Relaxed structures: Pt3TeS2Se3

In a sheet of Pt3TeS2Se3, one Se atom in 9 (site 3 of 3) was replaced by P or As. All runs used one cell of 27 atoms, in which the atoms and the in-plane lattice relaxed.

A sheet of Pt3TeS2Se3, relaxed in r2SCAN:
27
Lattice="-5.5367 -9.5888 0 11.0735 0 0 0 0 15.7504" pbc="T T F"
Se -3.691 -8.56 6.453
Se 0 -8.56 6.453
Se 3.691 -8.56 6.453
S 0 -2.124 6.538
S 3.691 -2.124 6.538
S 7.382 -2.124 6.538
Se -1.846 -5.291 6.56
Se 1.846 -5.291 6.56
Se 5.537 -5.291 6.56
Pt -3.691 -6.429 7.84
Pt 0 -6.429 7.84
Pt 3.691 -6.429 7.84
Pt 1.846 -3.104 7.813
Pt 5.537 -3.104 7.813
Pt 9.228 -3.104 7.813
Pt 0 -0.053 7.765
Pt 3.691 -0.053 7.765
Pt 7.382 -0.053 7.765
S 1.846 -1.027 8.978
S 5.537 -1.027 8.978
S 9.228 -1.027 8.978
Se -1.846 -7.546 9.115
Se 1.846 -7.546 9.115
Se 5.537 -7.546 9.115
Te 0 -4.222 9.313
Te 3.691 -4.222 9.313
Te 7.382 -4.222 9.313

A sheet of Pt3TeS2Se3, relaxed in PBEsol:
27
Lattice="-5.5251 -9.5798 0 11.0502 0 0 0 0 15.7504" pbc="T T F"
Se -3.683 -8.55 6.476
Se 0 -8.55 6.476
Se 3.683 -8.55 6.476
Se -1.842 -5.284 6.58
Se 1.842 -5.284 6.58
Se 5.525 -5.284 6.58
S 0 -2.123 6.562
S 3.683 -2.123 6.562
S 7.367 -2.123 6.562
Pt -3.683 -6.423 7.838
Pt 0 -6.423 7.838
Pt 3.683 -6.423 7.838
Pt 1.842 -3.098 7.809
Pt 5.525 -3.098 7.809
Pt 9.209 -3.098 7.809
Pt 0 -0.055 7.767
Pt 3.683 -0.055 7.767
Pt 7.367 -0.055 7.767
S 1.842 -1.026 8.955
S 5.525 -1.026 8.955
S 9.209 -1.026 8.955
Se -1.842 -7.538 9.094
Se 1.842 -7.538 9.094
Se 5.525 -7.538 9.094
Te 0 -4.222 9.294
Te 3.683 -4.222 9.294
Te 7.367 -4.222 9.294

A sheet of Pt3TeS2Se3, relaxed in HSE06:
27
Lattice="-5.5168 -9.5596 0 11.0336 0 0 0 0 15.7504" pbc="T T F"
Se -3.678 -8.536 6.471
Se 0 -8.536 6.471
Se 3.678 -8.536 6.471
Se -1.839 -5.275 6.573
Se 1.839 -5.275 6.573
Se 5.517 -5.275 6.573
S 0 -2.116 6.552
S 3.678 -2.116 6.552
S 7.356 -2.116 6.552
Pt -3.678 -6.411 7.838
Pt 0 -6.411 7.838
Pt 3.678 -6.411 7.838
Pt 1.839 -3.092 7.808
Pt 5.517 -3.092 7.808
Pt 9.195 -3.092 7.808
Pt 0 -0.054 7.768
Pt 3.678 -0.054 7.768
Pt 7.356 -0.054 7.768
S 1.839 -1.025 8.967
S 5.517 -1.025 8.967
S 9.195 -1.025 8.967
Se -1.839 -7.521 9.102
Se 1.839 -7.521 9.102
Se 5.517 -7.521 9.102
Te 0 -4.209 9.294
Te 3.678 -4.209 9.294
Te 7.356 -4.209 9.294

P substituting for Se (site 3 of 3) in a sheet of Pt3TeS2Se3, 1 in 9, relaxed in r2SCAN:
27
Lattice="-5.5407 -9.6052 0 11.0814 0 0 0 0 15.7504" pbc="T T F"
Se -3.692 -8.573 6.445
Se 0 -8.574 6.446
Se 3.692 -8.573 6.445
Se -1.851 -5.301 6.546
Se 1.851 -5.301 6.546
S 0 -2.127 6.524
S 3.693 -2.125 6.524
S 7.389 -2.125 6.524
P 5.541 -5.301 6.885
Pt 0 -0.058 7.749
Pt 0 -6.441 7.824
Pt 3.712 -6.43 7.821
Pt 7.37 -6.43 7.821
Pt 1.845 -3.107 7.793
Pt 5.541 -3.124 7.784
Pt 9.237 -3.107 7.793
Pt 3.695 -0.052 7.753
Pt 7.386 -0.052 7.753
S 1.847 -1.03 8.961
S 5.541 -0.985 8.986
S 9.234 -1.03 8.961
Se -1.802 -7.583 9.13
Se 1.802 -7.583 9.13
Se 5.541 -7.568 9.101
Te 0 -4.233 9.294
Te 3.691 -4.225 9.29
Te 7.39 -4.225 9.29

P substituting for Se (site 3 of 3) in a sheet of Pt3TeS2Se3, 1 in 9, relaxed in PBEsol:
27
Lattice="-5.5286 -9.5971 0 11.0573 0 0 0 0 15.7504" pbc="T T F"
Se -3.683 -8.563 6.468
Se 0 -8.564 6.467
Se 3.683 -8.563 6.468
S 0 -2.127 6.547
S 3.685 -2.123 6.549
S 7.373 -2.123 6.549
Se -1.846 -5.295 6.567
Se 1.846 -5.295 6.567
P 5.529 -5.295 6.907
Pt -3.699 -6.428 7.824
Pt 0 -6.435 7.819
Pt 3.699 -6.428 7.824
Pt 1.841 -3.102 7.788
Pt 5.529 -3.113 7.783
Pt 9.217 -3.102 7.788
Pt 0 -0.061 7.75
Pt 3.686 -0.054 7.753
Pt 7.371 -0.054 7.753
S 1.843 -1.03 8.936
S 9.214 -1.03 8.936
S 5.529 -0.985 8.962
Se -1.799 -7.576 9.107
Se 1.799 -7.576 9.107
Se 5.529 -7.563 9.08
Te 0 -4.233 9.274
Te 3.683 -4.224 9.273
Te 7.374 -4.224 9.273

P substituting for Se (site 3 of 3) in a sheet of Pt3TeS2Se3, 1 in 9, relaxed in HSE06:
27
Lattice="-5.5244 -9.5847 0 11.0488 0 0 0 0 15.7504" pbc="T T F"
Se -3.682 -8.556 6.465
Se 0 -8.557 6.464
Se 3.682 -8.556 6.465
S 0 -2.121 6.54
S 3.682 -2.119 6.54
S 7.367 -2.119 6.54
Se -1.846 -5.289 6.562
Se 1.846 -5.289 6.562
P 5.524 -5.29 6.904
Pt -3.694 -6.422 7.827
Pt 0 -6.429 7.821
Pt 3.694 -6.422 7.827
Pt 1.84 -3.098 7.788
Pt 5.524 -3.105 7.787
Pt 9.209 -3.098 7.788
Pt 0 -0.059 7.751
Pt 3.685 -0.052 7.754
Pt 7.364 -0.052 7.754
S 1.842 -1.029 8.949
S 9.206 -1.029 8.949
S 5.524 -0.981 8.971
Se -1.794 -7.568 9.113
Se 1.794 -7.568 9.113
Se 5.524 -7.549 9.082
Te 0 -4.224 9.273
Te 3.683 -4.217 9.266
Te 7.366 -4.217 9.266

As substituting for Se (site 3 of 3) in a sheet of Pt3TeS2Se3, 1 in 9, relaxed in r2SCAN:
27
Lattice="-5.5548 -9.6365 0 11.1096 0 0 0 0 15.7504" pbc="T T F"
Se -3.689 -8.616 6.456
Se 0 -8.6 6.475
Se 3.689 -8.616 6.456
S 0 -2.133 6.534
S 3.698 -2.11 6.538
S 7.411 -2.11 6.538
Se -1.836 -5.324 6.559
Se 1.836 -5.324 6.559
As 5.555 -5.317 6.711
Pt -3.689 -6.472 7.814
Pt 3.689 -6.472 7.814
Pt 1.848 -3.117 7.795
Pt 5.555 -3.092 7.778
Pt 9.261 -3.117 7.795
Pt 0 -0.06 7.751
Pt 3.706 -0.05 7.777
Pt 7.403 -0.05 7.777
Pt 0 -6.465 7.851
S 1.848 -1.037 8.965
S 5.555 -0.978 9.016
S 9.262 -1.037 8.965
Se 5.555 -7.578 9.068
Se -1.802 -7.613 9.159
Se 1.802 -7.613 9.159
Te 0 -4.239 9.297
Te 3.716 -4.249 9.255
Te 7.394 -4.249 9.255

As substituting for Se (site 3 of 3) in a sheet of Pt3TeS2Se3, 1 in 9, relaxed in PBEsol:
27
Lattice="-5.5432 -9.6298 0 11.0863 0 0 0 0 15.7504" pbc="T T F"
Se -3.681 -8.608 6.48
Se 0 -8.592 6.498
Se 3.681 -8.608 6.48
Se -1.832 -5.319 6.582
Se 1.832 -5.319 6.582
S 0 -2.134 6.559
S 3.689 -2.109 6.563
S 7.397 -2.109 6.563
As 5.543 -5.311 6.726
Pt -3.677 -6.471 7.816
Pt 0 -6.46 7.847
Pt 3.677 -6.471 7.816
Pt 1.845 -3.112 7.791
Pt 5.543 -3.08 7.776
Pt 9.241 -3.112 7.791
Pt 0 -0.062 7.752
Pt 3.698 -0.052 7.778
Pt 7.389 -0.052 7.778
S 1.844 -1.037 8.941
S 9.242 -1.037 8.941
Se 5.543 -7.573 9.046
S 5.543 -0.976 8.993
Se -1.798 -7.607 9.137
Se 1.798 -7.607 9.137
Te 3.71 -4.25 9.236
Te 7.376 -4.25 9.236
Te 0 -4.24 9.277

As substituting for Se (site 3 of 3) in a sheet of Pt3TeS2Se3, 1 in 9, relaxed in HSE06:
27
Lattice="-5.5398 -9.6179 0 11.0796 0 0 0 0 15.7504" pbc="T T F"
Se -3.679 -8.602 6.476
Se 0 -8.585 6.494
Se 3.679 -8.602 6.476
S 0 -2.128 6.549
Se -1.831 -5.312 6.576
Se 1.831 -5.312 6.576
S 3.688 -2.105 6.553
S 7.392 -2.105 6.553
As 5.54 -5.306 6.734
Pt -3.672 -6.466 7.82
Pt 0 -6.453 7.848
Pt 3.672 -6.466 7.82
Pt 1.843 -3.108 7.79
Pt 5.54 -3.074 7.781
Pt 9.236 -3.108 7.79
Pt 0 -0.061 7.753
Pt 3.697 -0.051 7.778
Pt 7.383 -0.051 7.778
Se 5.54 -7.562 9.049
S 1.843 -1.037 8.952
S 5.54 -0.974 9.001
S 9.237 -1.037 8.952
Se -1.793 -7.599 9.142
Se 1.793 -7.599 9.142
Te 3.706 -4.241 9.23
Te 7.373 -4.241 9.23
Te 0 -4.231 9.275
